Crystal record: Ta2Nb2VN5 (P-6m2)

The starting structure is that of NbN (P-6m2), with 1/5 of the Nb replaced by V and 2/5 of the Nb replaced by Ta in one ordered arrangement.

VASP relaxed the cell in r2SCAN, with PBE PAW potentials (N, V_sv, Nb_sv, Ta_pv), a 520 eV cutoff, Gaussian smearing of 0.1 eV. A copy was also relaxed with the machine-learned potential PET-OMAD-S.

Computing times, on virtual CPUs of a shared Intel Xeon server
Method | k-points | One run
r2SCAN (VASP) | 13×13×2 | not given
r2SCAN (GPAW) | 13×13×2 | 2.5 min on 8 CPUs
SCAN (VASP) | 13×13×2 | not given
PET-OMAD-S | n/a | under 1 s on 1 CPU
One run is the wall time to compute the 10-atom cell from scratch, at fixed geometry with those k-points, plus any analysis of its bands, orbitals and charges, which differs between methods.

The density of states is a broadened average over interpolated bands, and can be 20% or more from the value at the Fermi level itself.

The crystal is hexagonal (P-6m2). Its primitive cell in JSON:
{"lattice_angstrom": [[-1.4577, 2.5248, 0.0], [-1.4577, -2.5248, 0.0], [0.0, 0.0, 14.1699]], "species": ["N", "N", "N", "N", "N", "V", "Nb", "Nb", "Ta", "Ta"], "fractional": [[0.3333, 0.6667, 0.9077], [0.3333, 0.6667, 0.0923], [0.3333, 0.6667, 0.2954], [0.3333, 0.6667, 0.5], [0.3333, 0.6667, 0.7046], [0.6667, 0.3333, 0.0], [0.6667, 0.3333, 0.398], [0.6667, 0.3333, 0.602], [0.6667, 0.3333, 0.1936], [0.6667, 0.3333, 0.8064]]}

At 0 K, PET-OMAD-S finds no imaginary vibration in a supercell of 40 atoms.

Method | Formation energy (eV/atom) | Volume per atom (Å³) | Bulk modulus (GPa) | Density of states at E_F (states/eV per atom)
r2SCAN | −1.335 | 10.43 | n/a | 0.06
PET-OMAD-S | −1.334 | 10.24 | 310 | n/a

It has no band gap in r2SCAN, and the states at the Fermi level are mainly Ta d, Nb d and V d.